Zr4Al2CN (P-31m)

Zr4Al2CN was derived from Zr4Al2CN (P-3m1; itself made from Zr2AlN by substitution) by rearranging the C and N atoms into a pattern of space group P-31m.

Structure relaxed by PBEsol in the program VASP. Relaxed separately: the machine-learned potential PET-OMat-S.

Computing times, on virtual CPUs of a shared server
Method | k-points | One run
PBEsol (VASP) | 6×6×2 | 2.1 min on 6 CPUs
r2SCAN (VASP) | 6×6×2 | 3.7 min on 12 CPUs
PET-OMat-S | n/a | under 1 s on 1 CPU
One run is the wall time to compute the 24-atom cell from scratch, at fixed geometry with those k-points, plus any analysis of its bands, orbitals and charges, which differs between methods.

The density of states is a broadened average over interpolated bands, and can be 20% or more from the value at the Fermi level itself. The formation energy's elemental references include diamond-cubic C. The k-mesh alone can make changes of about 3% in the density of states, so its trend here is hardly resolved.

{"space_group": "P-31m (No. 162)", "abc_angstrom": [5.644, 5.644, 14.381], "angles": [90, 90, 120], "sites": [["C", "2c", 0.3333, 0.6667, 0], ["N", "1a", 0, 0, 0], ["N", "2d", 0.3333, 0.6667, 0.5], ["C", "1b", 0, 0, 0.5], ["Al", "6k", 0, 0.6669, 0.2508], ["Zr", "6k", 0, 0.3351, 0.413], ["Zr", "6k", 0, 0.3315, 0.0877]]}

At 0 K, PET-OMat-S finds no imaginary vibration at the zone centre.

Property | PBEsol | PET-OMat-S
Formation energy (eV/atom) | −0.986 | −0.932
Volume per atom (Å³) | 16.53 | 17.00
Bulk modulus (GPa) | n/a | 124
Density of states within 0.4 eV of E_F (states/eV per atom) | 0.36 | n/a

It has no band gap in PBEsol, and the states at the Fermi level are mainly Zr d.